Relaxed structures from a DFT study of interstitial Ti in La2O3 (P-3m1)

They can include metastable forms and reference structures, such as a clean host or a free molecule. Learned potentials proposed many of the starting structures, and made any amorphous part.

A periodic cell (La24O36Ti, charge +4), relaxed in r2SCAN:
61
Lattice="7.8705 0 -6.1266 -3.9353 6.8161 -6.1266 3.9353 6.8161 6.1266" pbc="T T T"
O 4.098 5.184 -10.011
Ti 4.327 7.105 -9.253
O 2.016 5.719 -8.236
O 5.603 6.154 -8.124
O 4.181 8.585 -8.035
La 3.875 4.541 -7.389
La 1.83 7.958 -7.42
La 6.161 8.07 -6.859
O 2.002 10.116 -6.216
O 2.054 3.338 -6.078
O 5.77 3.544 -6.098
O -0.01 6.935 -6.119
O 6.079 10.418 -6.073
O 3.825 6.706 -5.777
La 7.791 2.485 -5.34
La -1.844 5.577 -5.295
La 5.816 12.499 -4.78
La 3.907 2.246 -4.641
La 1.989 5.673 -4.56
La 3.825 9.013 -4.572
La 5.851 5.619 -4.498
La -0.16 9.021 -4.525
La 7.985 9.367 -4.452
O -2.354 7.784 -4.293
O -0.163 4.607 -4.072
O 6.023 8.018 -4.13
O 7.814 4.321 -3.978
O 3.922 11.33 -3.997
O 6.602 0.957 -3.873
O 3.921 4.483 -3.863
O 1.866 7.978 -3.899
O 3.973 2.181 -2.279
O 9.682 5.588 -2.313
O 1.914 5.639 -2.18
O 3.97 9.032 -2.195
O 7.853 9.226 -2.188
O -0.071 2.413 -2.098
O 5.98 5.644 -2.105
O -0.141 9.002 -2.139
O 2.04 12.449 -2.093
La 1.925 1.157 -1.652
La -0.188 4.771 -1.734
La 4.045 11.301 -1.659
La 7.859 4.299 -1.627
La 9.785 7.831 -1.64
La -0.086 11.378 -1.647
La 3.906 4.493 -1.487
La 1.959 7.925 -1.489
La 5.923 7.933 -1.528
O 0.088 6.64 -0.067
O 2.03 3.371 -0.004
O 3.934 6.819 -0.037
O 1.898 10.151 0.031
O 8.004 6.96 0.094
La 1.904 5.637 1.416
La 5.885 5.65 1.457
La 3.913 9.076 1.458
O 3.947 4.514 2.093
O 5.85 7.92 2.137
O 1.926 7.955 2.111
O 3.781 6.765 5.714

A periodic cell (La24O36Ti, charge +2, atomic moments summing to 1.7 μB), relaxed in r2SCAN:
61
Lattice="7.8705 0 -6.1266 -3.9353 6.8161 -6.1266 3.9353 6.8161 6.1266" pbc="T T T"
Ti 3.936 6.818 -9.197
O 2.183 5.799 -8.27
O 5.695 5.811 -8.271
O 3.931 8.839 -8.266
La 3.939 4.412 -7.409
La 1.848 8.019 -7.411
La 6.022 8.023 -7.408
O 5.904 3.415 -6.126
O 0.004 6.819 -6.126
O 5.903 10.225 -6.128
O 3.938 6.816 -5.912
La 7.869 2.41 -4.849
La -1.846 5.615 -4.848
La 5.784 12.428 -4.848
La 4.022 2.183 -4.551
La 2.012 5.688 -4.563
La 5.878 5.716 -4.561
La 3.92 9.048 -4.563
La -0.122 9.061 -4.55
La 7.907 9.212 -4.549
O 6.111 1.011 -3.994
O 3.944 4.482 -3.956
O -2.179 7.836 -3.993
O 1.91 7.98 -3.958
O 5.955 7.992 -3.956
O 7.874 11.611 -3.996
O 7.857 4.525 -3.947
O -0.006 4.568 -3.949
O 3.959 11.357 -3.948
O -0.012 2.338 -2.172
O 3.944 2.25 -2.183
O 9.789 5.641 -2.171
O 1.957 5.687 -2.152
O 5.907 5.669 -2.151
O -0.024 9.095 -2.182
O 3.946 9.098 -2.153
O 7.888 9.112 -2.181
O 2.03 12.475 -2.171
La 1.924 1.133 -1.567
La 7.835 4.422 -1.581
La -0.087 4.638 -1.58
La 9.864 7.919 -1.565
La 0.019 11.403 -1.566
La 4.061 11.392 -1.579
La 3.919 4.544 -1.492
La 5.915 7.94 -1.493
La 1.976 7.971 -1.494
O 5.918 3.413 -0.051
O 1.979 3.401 0.043
O -0.003 6.801 -0.05
O 3.937 6.82 0
O 7.87 6.831 0.044
O 1.953 10.218 0.044
O 5.892 10.233 -0.05
La 1.958 5.694 1.49
La 5.896 5.666 1.491
La 3.952 9.09 1.492
O 3.929 4.537 2.149
O 5.914 7.952 2.15
O 1.963 7.962 2.151
O 3.937 6.822 5.909

A periodic cell (La24O36Ti, atomic moments summing to 1.8 μB), relaxed in r2SCAN:
61
Lattice="7.8705 0 -6.1266 -3.9353 6.8161 -6.1266 3.9353 6.8161 6.1266" pbc="T T T"
Ti 3.936 6.818 -9.193
O 2.128 5.77 -8.31
O 5.734 5.79 -8.308
O 3.939 8.896 -8.309
La 3.95 4.438 -7.459
La 1.877 8.017 -7.467
La 5.993 8.003 -7.442
O 5.903 3.411 -6.127
O 0.002 6.817 -6.128
O 5.904 10.225 -6.127
O 3.943 6.815 -5.858
La 7.855 2.383 -4.797
La -1.877 5.62 -4.788
La 5.814 12.448 -4.814
La 4.028 2.192 -4.568
La 2.013 5.696 -4.573
La 5.876 5.707 -4.562
La 3.921 9.043 -4.569
La -0.12 9.057 -4.572
La 7.901 9.208 -4.567
O 6.072 1.03 -3.95
O 7.873 4.549 -3.956
O 0.02 4.564 -3.962
O 3.951 11.347 -3.953
O 3.933 4.49 -3.944
O -2.127 7.868 -3.946
O 1.913 7.981 -3.946
O 5.948 7.986 -3.942
O 7.869 11.555 -3.948
O 0.001 2.331 -2.187
O 3.918 2.254 -2.17
O 9.796 5.647 -2.188
O 1.967 5.688 -2.155
O 5.898 5.677 -2.153
O -0.014 9.105 -2.178
O 3.936 9.093 -2.155
O 7.87 9.087 -2.172
O 2.026 12.473 -2.185
La 1.925 1.126 -1.557
La 7.843 4.427 -1.562
La -0.093 4.629 -1.562
La 9.868 7.927 -1.568
La 0.018 11.409 -1.559
La 4.058 11.394 -1.562
La 3.923 4.531 -1.494
La 5.915 7.944 -1.484
La 1.97 7.969 -1.493
O 5.932 3.419 -0.051
O 5.879 10.226 -0.056
O 1.991 3.41 0.05
O 0.019 6.78 -0.049
O 3.937 6.817 -0.001
O 7.851 6.854 0.043
O 1.938 10.216 0.045
La 1.955 5.69 1.48
La 5.903 5.666 1.489
La 3.95 9.102 1.488
O 1.973 7.956 2.15
O 3.937 4.541 2.152
O 5.904 7.949 2.151
O 3.931 6.822 5.854

A periodic cell (La24O36Ti, charge -2), relaxed in r2SCAN:
61
Lattice="7.8705 0 -6.1266 -3.9353 6.8161 -6.1266 3.9353 6.8161 6.1266" pbc="T T T"
O 6.072 5.777 -8.392
O 2.022 5.646 -8.324
O 3.947 9.075 -8.328
La 4.095 4.603 -7.693
La 1.944 7.938 -7.714
La 5.868 7.974 -7.461
O 0.006 6.817 -6.469
O 5.829 3.419 -6.166
O 5.958 10.279 -6.167
O 7.825 0.062 -6.114
O 3.955 6.802 -6.142
O 2.053 10.236 -6.117
O 7.865 6.824 -5.847
La -2.053 5.634 -4.833
La 2.03 5.642 -4.836
La 0.006 9.191 -4.83
La 3.95 2.295 -4.65
La 5.91 12.486 -4.661
La 7.993 2.187 -4.609
La 5.927 5.699 -4.57
La 3.79 9.035 -4.605
La 7.856 9.064 -4.574
O 5.91 1.138 -3.986
O 7.861 4.483 -3.956
O 3.936 4.556 -3.959
O -0.003 4.732 -3.972
O -1.786 7.851 -3.98
O 1.795 7.861 -3.968
O 3.942 11.366 -3.988
O 7.869 11.359 -3.964
O 5.844 7.989 -3.949
Ti -0.002 6.821 -3.11
O 1.784 5.792 -2.254
O -0.002 8.915 -2.264
O 0.013 2.278 -2.194
O 3.951 2.348 -2.193
O 5.898 5.685 -2.164
O 9.831 5.685 -2.165
O 3.915 9.093 -2.2
O 7.859 9.092 -2.166
O 1.91 12.476 -2.189
La 2.007 1.128 -1.582
La 3.807 4.658 -1.56
La -0.029 11.217 -1.57
La 3.944 11.393 -1.589
La 7.858 4.521 -1.513
La 5.884 7.973 -1.503
La 9.86 7.964 -1.506
La -0.006 4.485 -1.34
La 2.014 7.995 -1.338
O 1.971 3.442 -0.016
O 3.963 6.777 -0.043
O 7.869 6.825 0.001
O 1.933 10.216 -0.014
O 5.851 10.154 0.006
La 5.885 5.69 1.471
La 3.956 9.234 1.531
La 1.933 5.711 1.554
O 5.907 7.961 2.146
O 3.925 4.568 2.161
O 2.023 7.99 2.173

A periodic cell (La24O36Ti, charge -1, atomic moments summing to 1.1 μB), relaxed in r2SCAN:
61
Lattice="7.8705 0 -6.1266 -3.9353 6.8161 -6.1266 3.9353 6.8161 6.1266" pbc="T T T"
Ti 3.936 6.818 -9.193
O 2.147 5.784 -8.316
O 5.724 5.794 -8.32
O 3.936 8.882 -8.316
La 3.94 4.441 -7.458
La 1.876 8.011 -7.471
La 5.997 8.008 -7.458
O 5.903 3.411 -6.127
O 0.002 6.818 -6.128
O 5.904 10.225 -6.127
O 3.932 6.821 -5.837
La 7.868 2.382 -4.799
La -1.875 5.627 -4.786
La 5.81 12.443 -4.798
La 4.036 2.185 -4.578
La 2.004 5.703 -4.565
La 5.865 5.705 -4.568
La 3.924 9.046 -4.569
La -0.128 9.051 -4.573
La 7.904 9.22 -4.567
O 0.024 4.546 -3.954
O 7.858 4.565 -3.955
O 3.934 11.344 -3.958
O 6.084 1.026 -3.939
O 3.925 4.49 -3.946
O -2.144 7.855 -3.941
O 1.919 7.987 -3.935
O 5.955 7.981 -3.949
O 7.872 11.57 -3.941
O 0.009 2.33 -2.186
O 3.914 2.272 -2.179
O 1.971 5.688 -2.153
O 5.897 5.684 -2.159
O 9.789 5.653 -2.18
O 0.001 9.107 -2.172
O 3.933 9.085 -2.161
O 7.884 9.073 -2.174
O 2.02 12.467 -2.195
La 1.934 1.119 -1.566
La 7.84 4.415 -1.561
La -0.102 4.635 -1.553
La 9.877 7.93 -1.561
La 0.013 11.405 -1.558
La 4.067 11.399 -1.559
La 3.925 4.535 -1.493
La 1.966 7.967 -1.485
La 5.916 7.951 -1.491
O 2.017 3.414 0.037
O 5.933 3.446 -0.044
O 0.026 6.78 -0.042
O 3.936 6.817 -0.001
O 7.844 6.852 0.036
O 1.938 10.19 0.039
O 5.855 10.222 -0.043
La 1.954 5.683 1.489
La 5.906 5.669 1.48
La 3.949 9.099 1.487
O 5.9 7.948 2.149
O 3.939 4.549 2.158
O 1.975 7.949 2.156
O 3.942 6.816 5.833

A periodic cell (La24O36Ti, charge +1, atomic moments summing to 2.4 μB), relaxed in r2SCAN:
61
Lattice="7.8705 0 -6.1266 -3.9353 6.8161 -6.1266 3.9353 6.8161 6.1266" pbc="T T T"
Ti 3.936 6.817 -9.193
O 2.109 5.758 -8.297
O 5.768 5.766 -8.3
O 3.931 8.93 -8.297
La 3.94 4.437 -7.465
La 1.874 8.007 -7.464
La 5.994 8.009 -7.465
O 5.904 3.413 -6.126
O 0.003 6.821 -6.127
O 5.905 10.226 -6.128
O 3.936 6.816 -5.889
La 7.867 2.382 -4.792
La -1.871 5.63 -4.794
La 5.813 12.441 -4.793
La 4.009 2.197 -4.568
La 2.01 5.69 -4.569
La 5.877 5.715 -4.572
La 3.921 9.049 -4.572
La -0.1 9.065 -4.566
La 7.899 9.189 -4.564
O 6.038 1.052 -3.958
O 7.855 4.539 -3.956
O 0.003 4.564 -3.956
O -2.107 7.879 -3.959
O 3.951 11.351 -3.956
O 7.878 11.52 -3.959
O 3.944 4.49 -3.945
O 1.917 7.975 -3.946
O 5.947 7.987 -3.944
O -0.013 2.329 -2.186
O 3.934 2.256 -2.177
O 9.797 5.644 -2.184
O 1.965 5.689 -2.15
O 5.899 5.676 -2.151
O -0.015 9.101 -2.174
O 3.944 9.092 -2.153
O 7.889 9.098 -2.173
O 2.023 12.481 -2.184
La 1.926 1.133 -1.561
La 7.842 4.443 -1.564
La -0.072 4.621 -1.562
La 9.865 7.92 -1.557
La 0.018 11.403 -1.56
La 4.037 11.388 -1.562
La 3.921 4.537 -1.492
La 5.918 7.948 -1.492
La 1.969 7.97 -1.494
O 1.974 3.399 0.037
O 5.912 3.412 -0.044
O -0.003 6.807 -0.045
O 3.938 6.819 -0.001
O 7.871 6.823 0.038
O 1.955 10.221 0.037
O 5.896 10.234 -0.044
La 1.955 5.686 1.488
La 5.904 5.669 1.492
La 3.949 9.099 1.488
O 3.932 4.544 2.147
O 1.97 7.956 2.149
O 5.906 7.952 2.147
O 3.938 6.821 5.886

A periodic cell (La24O36Ti, charge +3, atomic moments summing to 0.8 μB), relaxed in r2SCAN:
61
Lattice="7.8705 0 -6.1266 -3.9353 6.8161 -6.1266 3.9353 6.8161 6.1266" pbc="T T T"
Ti 4.238 7.026 -9.218
O 2.109 5.772 -8.273
O 5.628 6.028 -8.089
O 4.078 8.693 -8.014
La 3.901 4.476 -7.407
La 1.844 7.995 -7.431
La 6.095 8.056 -6.991
O 5.77 3.479 -6.101
O -0.003 6.908 -6.115
O 6.073 10.404 -6.106
O 3.825 6.719 -5.781
La 7.788 2.466 -5.252
La -1.849 5.561 -5.22
La 5.887 12.525 -4.769
La 3.981 2.207 -4.59
La 1.997 5.684 -4.572
La 3.844 9.035 -4.583
La 5.836 5.651 -4.529
La -0.173 9.024 -4.541
La 7.966 9.321 -4.497
O -2.393 7.748 -4.245
O 5.986 8.014 -4.138
O 7.816 4.385 -4.007
O -0.123 4.591 -4.047
O 3.964 11.356 -3.994
O 6.413 1.089 -3.89
O 3.921 4.47 -3.881
O 1.875 7.992 -3.921
O 8.055 11.822 -3.9
O 9.703 5.595 -2.322
O 3.943 2.208 -2.228
O 1.925 5.656 -2.181
O -0.138 9.011 -2.175
O 3.966 9.071 -2.201
O 7.849 9.163 -2.204
O -0.052 2.392 -2.081
O 5.952 5.653 -2.141
O 2.05 12.448 -2.092
La -0.174 4.751 -1.705
La 4.084 11.346 -1.663
La 1.925 1.149 -1.624
La 7.856 4.331 -1.629
La 9.793 7.835 -1.635
La -0.079 11.375 -1.645
La 3.91 4.519 -1.483
La 1.951 7.947 -1.504
La 5.916 7.93 -1.524
O 5.911 3.363 -0.067
O 0.107 6.714 -0.072
O 2.045 3.37 0.024
O 3.956 6.836 -0.041
O 1.919 10.144 0.021
O 5.957 10.154 -0.002
O 7.974 6.936 0.069
La 1.915 5.652 1.414
La 5.905 5.645 1.46
La 3.936 9.074 1.48
O 3.952 4.521 2.095
O 1.956 7.955 2.119
O 5.876 7.921 2.156
O 3.76 6.727 5.76

A periodic cell (La24O36Ti, charge +4), relaxed in r2SCAN:
61
Lattice="7.8705 0 -6.1266 -3.9353 6.8161 -6.1266 3.9353 6.8161 6.1266" pbc="T T T"
O 5.952 6.269 -8.542
O 4.451 8.799 -8.549
O 2.103 5.743 -8.383
La 2.114 7.967 -7.782
La 3.995 4.62 -7.569
La 5.926 7.97 -6.463
O 0.375 6.855 -6.26
O 2.119 3.538 -6.156
O 7.735 13.356 -6.25
O 5.957 3.746 -6.122
O 3.934 6.816 -6.059
O 2.264 10.058 -6.124
O 5.923 10.273 -6.055
La 7.743 2.489 -5.036
La -2.038 5.462 -5.045
La 0.276 9.154 -5.042
O -1.933 7.968 -4.848
La 3.915 2.361 -4.581
La 1.957 5.762 -4.643
La 5.991 12.52 -4.648
La 5.908 5.571 -4.356
La 8.023 9.147 -4.351
La 3.86 9.198 -4.354
O 5.961 1.285 -4.099
O -0.1 4.535 -4.105
O 5.927 7.972 -3.96
O 3.9 4.569 -3.856
O 3.987 11.437 -3.858
O 7.841 4.428 -3.847
O 1.901 8.099 -3.845
O 8.045 11.398 -3.849
Ti -1.936 7.968 -3.059
O -0.478 8.839 -2.413
O 9.851 5.588 -2.249
O 1.899 5.779 -2.246
O 0.004 2.3 -2.053
O 3.983 2.322 -2.05
O 5.908 5.67 -2.006
O 3.946 9.147 -2.005
O 7.936 9.102 -2.004
O 2.003 12.493 -2.042
La -0.03 4.673 -1.656
La -0.038 11.28 -1.656
La 2.001 1.162 -1.523
La 3.807 4.663 -1.489
La 9.864 7.797 -1.486
La 4.122 11.471 -1.491
La 7.928 4.506 -1.44
La 1.928 7.982 -1.439
La 5.93 7.972 -1.417
O 1.813 3.72 -0.127
O 7.928 6.673 -0.027
O 3.811 6.898 -0.022
O 1.687 10.102 0.003
O 0.054 6.824 0.08
La 1.964 5.644 1.481
La 6.009 5.719 1.549
La 3.938 9.037 1.548
O 4.059 4.479 2.029
O 5.934 7.976 2.161
O 2.032 7.922 2.274

A periodic cell (La24O36Ti, charge +3, atomic moments summing to 0.8 μB), relaxed in r2SCAN:
61
Lattice="7.8705 0 -6.1266 -3.9353 6.8161 -6.1266 3.9353 6.8161 6.1266" pbc="T T T"
O 2.005 5.596 -8.307
O 4.004 9.05 -8.227
O 6.041 5.246 -8.015
La 5.907 7.718 -7.728
La 1.96 7.911 -7.573
La 3.833 4.591 -7.351
O 7.773 0.071 -6.074
O 2.005 3.446 -6.104
O 0.119 6.768 -6.06
O 3.97 6.774 -6.144
O 2.002 10.237 -6.129
O 6.024 10.313 -6.025
O 5.845 3.304 -5.726
La -2.012 5.868 -5.227
La 7.873 9.09 -4.761
La -0.022 9.046 -4.684
La 3.97 9.04 -4.628
La 7.83 2.227 -4.489
La 3.996 2.256 -4.525
La 1.811 5.608 -4.508
La 5.842 5.616 -4.535
La 6.024 12.391 -4.54
O -0.431 4.31 -4.22
O 7.973 4.59 -4.068
O -1.989 7.782 -3.973
O 2.007 7.911 -3.992
O 5.975 7.944 -3.956
O 5.911 1.027 -3.852
O 3.857 4.569 -3.898
O 3.944 11.327 -3.949
O 8.356 11.325 -3.92
Ti -1.702 3.587 -3.072
O -0.111 8.987 -2.286
O 1.839 5.583 -2.15
O 5.948 5.656 -2.162
O 9.847 5.732 -2.167
O 3.914 2.237 -2.14
O 4.048 9.02 -2.08
O 8.106 9.228 -2.146
O -0.275 2.597 -1.97
O 1.943 12.604 -2.038
La 1.813 1.333 -1.669
La 6.106 7.941 -1.628
La 1.923 7.951 -1.615
La -0.017 11.228 -1.599
La 3.913 11.341 -1.6
La 3.942 4.533 -1.477
La 7.909 4.516 -1.476
La 9.825 7.852 -1.241
La 0.188 4.621 -0.853
O 1.834 10.112 -0.36
O 2.072 3.296 -0.034
O 7.889 6.8 -0.028
O 0.138 6.959 0.025
O 3.902 6.718 0.056
La 4.078 8.947 0.954
La 5.932 5.649 1.506
La 2.08 5.88 1.659
O 5.808 7.979 2.124
O 3.954 4.532 2.154
O 2.159 8.355 2.221

A periodic cell (La24O36Ti, charge +3, atomic moments summing to 0.8 μB), relaxed in r2SCAN:
61
Lattice="7.8705 0 -6.1266 -3.9353 6.8161 -6.1266 3.9353 6.8161 6.1266" pbc="T T T"
O 5.898 5.806 -8.272
O 1.892 5.75 -8.238
O 4.351 9.403 -8.032
La 2.126 8.05 -7.738
La 3.913 4.576 -7.557
La 5.911 7.771 -7.117
O 3.802 6.891 -6.197
O 5.79 3.496 -6.08
O -0.138 6.827 -6.074
O 7.745 13.509 -6.11
O 5.983 10.333 -5.734
La 7.694 2.192 -5.232
La 0.059 9.018 -4.904
La 3.922 2.282 -4.652
La 1.953 5.711 -4.65
La 6.041 5.501 -4.457
La -1.998 5.874 -4.523
La 3.939 9.099 -4.517
La 7.837 9.219 -4.525
La 5.915 12.503 -4.483
O 8.168 4.26 -4.177
O -2.114 8.38 -4.124
O 3.783 11.435 -4.053
O 6.028 1.237 -3.954
O -0.065 4.573 -3.985
O 3.93 4.586 -3.979
O 5.889 7.853 -4.02
O 1.902 8.024 -3.951
O 7.924 11.456 -3.824
Ti 9.589 3.327 -3.06
O 4.004 2.231 -2.224
O 9.606 5.338 -2.158
O 1.927 5.8 -2.211
O 3.884 9.123 -2.155
O 7.816 9.101 -2.151
O 1.83 12.478 -2.187
O -0.124 2.213 -2.069
O 5.984 5.646 -2.12
O -0.409 9.136 -2.125
La 1.999 1.185 -1.609
La 3.863 4.549 -1.592
La 0.01 4.561 -1.612
La 9.693 7.772 -1.649
La 1.798 8.082 -1.601
La 5.848 7.975 -1.481
La 3.864 11.414 -1.491
La -0.043 11.375 -1.304
La 7.705 4.704 -0.908
O 2.01 3.436 -0.408
O 1.859 10.217 -0.061
O 5.79 3.406 -0.004
O 0.013 6.762 -0.013
O 7.879 6.95 -0.037
O 5.844 10.238 0.01
O 3.934 6.791 0.076
La 1.944 5.828 1.197
La 3.891 9.126 1.486
La 5.635 5.671 1.631
O 3.515 4.339 2.187
O 1.932 7.926 2.155
O 5.847 7.96 2.154

A periodic cell (La24O36Ti, charge +2, atomic moments summing to 1.7 μB), relaxed in r2SCAN:
61
Lattice="7.8705 0 -6.1266 -3.9353 6.8161 -6.1266 3.9353 6.8161 6.1266" pbc="T T T"
O 3.987 6.857 -12.148
O 2.012 5.667 -8.287
O 3.917 9.113 -8.295
O 5.984 5.734 -8.201
La 4.003 4.571 -7.653
La 1.923 7.95 -7.65
La 5.757 8.051 -7.352
O 0 6.814 -6.239
O 5.878 3.367 -6.129
O 3.855 6.856 -6.07
O 5.879 10.272 -6.13
O 1.91 3.429 -6.022
O 1.982 10.159 -6.019
La -2.036 5.641 -4.697
La 2.037 5.636 -4.707
La 0.002 9.168 -4.705
La 3.952 2.269 -4.605
La 5.89 5.652 -4.565
La 7.853 9.114 -4.563
La 5.894 12.486 -4.605
La 7.95 2.176 -4.524
La 3.811 9.071 -4.522
O 5.909 1.129 -3.952
O 7.883 4.548 -4.025
O 5.896 7.941 -4.028
O 3.928 11.358 -3.95
O 3.943 4.558 -3.931
O 7.877 11.344 -3.934
O 0.006 4.801 -3.796
O -1.743 7.827 -3.796
O 1.736 7.816 -3.797
Ti 0.002 6.817 -2.679
O -0.012 2.242 -2.167
O 3.925 2.318 -2.158
O 5.896 5.669 -2.157
O 9.851 5.681 -2.162
O 3.961 9.09 -2.168
O 7.868 9.098 -2.159
O 1.936 12.463 -2.164
O 1.874 5.73 -2.061
O 0.009 8.984 -2.061
La 1.993 1.094 -1.518
La 3.875 4.592 -1.526
La 7.873 4.563 -1.49
La 5.92 7.94 -1.494
La 9.82 7.943 -1.491
La -0.009 11.287 -1.528
La 3.956 11.4 -1.521
La -0.013 4.37 -1.228
La 2.127 8.031 -1.22
O -0.007 6.812 -0.275
O 3.996 6.821 -0.004
O 7.871 6.817 -0.023
O 1.968 3.316 0.064
O 2.049 10.275 0.059
La 5.899 5.694 1.522
La 1.999 5.68 1.558
La 3.986 9.203 1.606
O 1.962 7.96 2.091
O 3.92 4.542 2.189
O 5.91 7.959 2.178

A periodic cell (La48O72Ti, charge +4), relaxed in r2SCAN:
121
Lattice="-11.8058 -6.8161 0 0 -13.6322 0 -7.8705 0 12.2532" pbc="T T T"
O -9.808 -16.984 0.032
O -7.899 -13.619 0.013
O -2.087 -10.206 0.048
O -7.842 -6.735 0.049
O -0.009 -6.738 0.012
O -5.955 -3.436 0.009
O -3.801 -13.565 0.12
O -9.858 -10.276 0.063
O -5.851 -10.232 0.068
O -3.911 -6.794 0.079
O -1.833 -3.309 0.091
La -11.875 -17.926 0.915
La -9.661 -8.079 0.954
La -2.045 -1.159 1.435
La -9.832 -14.755 1.514
La -5.917 -14.768 1.531
La -11.79 -11.372 1.472
La -7.871 -11.354 1.528
La -3.981 -11.328 1.472
La -5.883 -7.925 1.513
La -1.998 -7.917 1.521
La -3.944 -4.556 1.529
La -7.91 -4.544 1.559
O -10.169 -5.82 1.877
O -11.824 -16.009 2.152
O -7.869 -15.907 2.189
O -9.843 -12.489 2.172
O -5.917 -12.482 2.156
O -3.941 -9.077 2.185
O -7.967 -9.005 2.159
O -1.939 -5.661 2.169
O -5.925 -5.641 2.191
O -3.949 -2.277 2.181
O -13.087 -19.494 2.291
O -11.642 -8.375 2.284
Ti -11.369 -6.521 3.029
O -9.887 -14.755 3.921
O -3.869 -11.401 3.856
O -7.89 -11.269 3.945
O -11.798 -11.247 3.856
O -5.914 -7.964 3.923
O -13.738 -14.792 3.954
O -5.886 -14.74 3.955
O -13.753 -7.921 4.047
O -7.943 -4.556 3.986
O -3.905 -4.538 3.967
O -11.557 -18.635 4.19
O -10.108 -7.463 4.16
La -11.789 -15.986 4.564
La -7.869 -15.835 4.613
La -13.736 -12.509 4.599
La -9.841 -12.478 4.591
La -5.932 -12.454 4.6
La -3.937 -9.093 4.592
La -7.931 -8.983 4.572
La -5.872 -5.679 4.606
La -3.937 -2.265 4.613
La -13.887 -19.311 4.817
La -11.864 -9.139 4.799
La -9.557 -5.494 5.337
O -7.871 -13.577 6.023
O -13.738 -17.121 6.056
O -9.847 -16.844 6.088
O -11.807 -13.62 6.094
O -3.953 -13.553 6.142
O -13.698 -10.262 6.12
O -5.901 -10.215 6.109
O -9.859 -10.096 6.071
O -7.696 -6.85 6.084
O -3.931 -6.818 6.094
O -5.898 -3.372 6.154
O -11.937 -6.891 6.435
La -13.776 -14.76 7.611
La -9.889 -14.759 7.568
La -15.694 -11.369 7.594
La -7.881 -11.301 7.588
La -5.864 -7.927 7.594
La -5.868 -1.106 7.605
La -15.792 -18.148 7.679
La -11.838 -11.387 7.668
La -9.918 -7.971 7.673
La -13.734 -7.91 7.697
La -11.882 -4.558 7.708
La -7.692 -4.433 7.763
O -9.751 -5.605 8.107
O -9.81 -12.461 8.237
O -15.712 -15.892 8.287
O -11.861 -15.925 8.285
O -13.779 -12.523 8.303
O -5.972 -12.486 8.305
O -15.732 -9.095 8.272
O -7.877 -9.037 8.268
O -5.834 -5.655 8.321
O -7.845 -2.174 8.286
O -11.807 -9.136 8.359
O -13.83 -5.632 8.372
O -9.939 -14.793 9.988
O -15.788 -18.155 10.091
O -13.755 -14.758 10.125
O -17.685 -14.732 10.06
O -15.699 -11.357 10.079
O -11.839 -11.377 10.095
O -13.748 -7.928 10.13
O -9.863 -7.873 10.07
O -11.773 -4.551 10.123
O -7.837 -4.511 10.096
O -7.898 -11.233 10.186
O -17.629 -7.974 10.186
La -9.857 -12.546 10.642
La -15.645 -9.13 10.635
La -7.848 -8.93 10.617
La -17.745 -19.291 10.665
La -11.846 -15.914 10.715
La -9.804 -5.644 10.74
La -7.945 -2.18 10.678
La -15.733 -15.892 10.757
La -17.656 -12.486 10.768
La -13.781 -12.505 10.753
La -11.798 -9.097 10.77
La -13.81 -5.639 10.802
O -7.977 -13.654 11.906
